Relaxed structures: La3S4

In La3S4, every La atom was replaced by Sc, Sm or Lu. Each began in the structure of La3S4, and the atoms and the lattice relaxed within its symmetry.

La3S4 (I-43d), relaxed in PBEsol:
{"group": "I-43d", "cell": {"a": 8.611}, "sites": [["La", "12b", 0, 0.25, 0.875], ["S", "16c", 0.0767, 0.4233, 0.5767]]}

Sm3S4 (I-43d), spin-polarized, relaxed in PBEsol:
{"group": "I-43d", "cell": {"a": 8.386}, "sites": [["S", "16c", 0.075, 0.425, 0.575], ["Sm", "12b", 0, 0.25, 0.875]]}

Sm3S4 (I-43d), held on the lattice of La3S4, spin-polarized, relaxed in PBEsol:
{"group": "I-43d", "cell": {"a": 8.611}, "sites": [["S", "16c", 0.0722, 0.4278, 0.5722], ["Sm", "12b", 0, 0.25, 0.875]]}
